Relaxed structures: NbMoSe4

A uniaxial stress strained NbMoSe4 along [11-20]. Positive strain is tensile. The atoms and the rest of the lattice relaxed, so that the only stress is the imposed one.

NbMoSe4 (P-3m1), relaxed in r2SCAN+D3(BJ) (VASP):
{"group": "P-3m1", "cell": {"a": 3.379, "c": 25.805}, "sites": [["Mo", "2d", "1/3", "2/3", 0.6243], ["Nb", "2d", "1/3", "2/3", 0.1258], ["Se", "2d", "1/3", "2/3", 0.3125], ["Se", "2d", "1/3", "2/3", 0.4389], ["Se", "2d", "1/3", "2/3", 0.8087], ["Se", "2d", "1/3", "2/3", 0.9396]]}

NbMoSe4 (P-3m1), relaxed in rev-vdW-DF2 (VASP):
{"group": "P-3m1", "cell": {"a": 3.375, "c": 25.801}, "sites": [["Mo", "2d", "1/3", "2/3", 0.6244], ["Nb", "2d", "1/3", "2/3", 0.126], ["Se", "2d", "1/3", "2/3", 0.3116], ["Se", "2d", "1/3", "2/3", 0.4396], ["Se", "2d", "1/3", "2/3", 0.8077], ["Se", "2d", "1/3", "2/3", 0.9402]]}

NbMoSe4 (P-3m1), -0.75% uniaxial strain along [11-20], relaxed in r2SCAN+D3(BJ) (VASP):
{"group": "C2/m", "cell": {"a": 5.866, "b": 3.354, "c": 25.826, "beta": 90.0}, "sites": [["Mo", "4i", 0.1669, 0.5, 0.8756], ["Nb", "4i", 0.1667, 0.5, 0.3742], ["Se", "4i", 0.1658, 0.5, 0.5604], ["Se", "4i", 0.1658, 0.5, 0.6913], ["Se", "4i", 0.1659, 0.5, 0.0611], ["Se", "4i", 0.1659, 0.5, 0.1876]]}

NbMoSe4 (P-3m1), -0.75% uniaxial strain along [11-20], relaxed in rev-vdW-DF2 (VASP):
{"group": "C2/m", "cell": {"a": 5.859, "b": 3.35, "c": 25.852, "beta": 90.01}, "sites": [["Mo", "4i", 0.1669, 0.5, 0.8756], ["Nb", "4i", 0.1668, 0.5, 0.374], ["Se", "4i", 0.1657, 0.5, 0.5597], ["Se", "4i", 0.1657, 0.5, 0.0604], ["Se", "4i", 0.1657, 0.5, 0.6923], ["Se", "4i", 0.1658, 0.5, 0.1884]]}

NbMoSe4 (P-3m1), +0.75% uniaxial strain along [11-20], relaxed in r2SCAN+D3(BJ) (VASP):
{"group": "C2/m", "cell": {"a": 5.84, "b": 3.405, "c": 25.775, "beta": 90.0}, "sites": [["Mo", "4i", 0.1661, 0.5, 0.1242], ["Nb", "4i", 0.1663, 0.5, 0.6258], ["Se", "4i", 0.1678, 0.5, 0.3088], ["Se", "4i", 0.1678, 0.5, 0.8126], ["Se", "4i", 0.1678, 0.5, 0.4396], ["Se", "4i", 0.1678, 0.5, 0.9389]]}

NbMoSe4 (P-3m1), +0.75% uniaxial strain along [11-20], relaxed in rev-vdW-DF2 (VASP):
{"group": "C2/m", "cell": {"a": 5.834, "b": 3.401, "c": 25.794, "beta": 90.01}, "sites": [["Mo", "4i", 0.1664, 0.5, 0.1244], ["Nb", "4i", 0.1665, 0.5, 0.6259], ["Se", "4i", 0.1676, 0.5, 0.8117], ["Se", "4i", 0.1676, 0.5, 0.3079], ["Se", "4i", 0.1676, 0.5, 0.9395], ["Se", "4i", 0.1677, 0.5, 0.4402]]}

NbMoSe4 (P-3m1), +1.5% uniaxial strain along [11-20], relaxed in r2SCAN+D3(BJ) (VASP):
{"group": "C2/m", "cell": {"a": 5.827, "b": 3.43, "c": 25.751, "beta": 90.0}, "sites": [["Mo", "4i", 0.1658, 0.5, 0.3757], ["Nb", "4i", 0.1663, 0.5, 0.8741], ["Se", "4i", 0.1686, 0.5, 0.1912], ["Se", "4i", 0.1686, 0.5, 0.0606], ["Se", "4i", 0.1687, 0.5, 0.5612], ["Se", "4i", 0.1688, 0.5, 0.6874]]}

NbMoSe4 (P-3m1), +1.5% uniaxial strain along [11-20], relaxed in rev-vdW-DF2 (VASP):
{"group": "C2/m", "cell": {"a": 5.821, "b": 3.426, "c": 25.766, "beta": 90.01}, "sites": [["Mo", "4i", 0.1661, 0.5, 0.1243], ["Nb", "4i", 0.1665, 0.5, 0.6259], ["Se", "4i", 0.1684, 0.5, 0.8118], ["Se", "4i", 0.1684, 0.5, 0.3079], ["Se", "4i", 0.1685, 0.5, 0.4402], ["Se", "4i", 0.1685, 0.5, 0.9395]]}

NbMoSe4 (P-3m1), +1.5% uniaxial strain along [11-20], other dimensions held, relaxed in r2SCAN+D3(BJ) (VASP):
{"group": "C2/m", "cell": {"a": 5.853, "b": 3.43, "c": 25.802, "beta": 90.0}, "sites": [["Mo", "4i", 0.1659, 0.5, 0.3758], ["Nb", "4i", 0.1664, 0.5, 0.8743], ["Se", "4i", 0.1682, 0.5, 0.0606], ["Se", "4i", 0.1682, 0.5, 0.1909], ["Se", "4i", 0.1683, 0.5, 0.6871], ["Se", "4i", 0.1683, 0.5, 0.5613]]}

NbMoSe4 (P-3m1), +1.5% uniaxial strain along [11-20], other dimensions held, relaxed in rev-vdW-DF2 (VASP):
{"group": "C2/m", "cell": {"a": 5.846, "b": 3.426, "c": 25.823, "beta": 90.0}, "sites": [["Mo", "4i", 0.1665, 0.5, 0.3757], ["Nb", "4i", 0.1668, 0.5, 0.8741], ["Se", "4i", 0.1678, 0.5, 0.6879], ["Se", "4i", 0.1678, 0.5, 0.06], ["Se", "4i", 0.1678, 0.5, 0.5607], ["Se", "4i", 0.1678, 0.5, 0.1918]]}
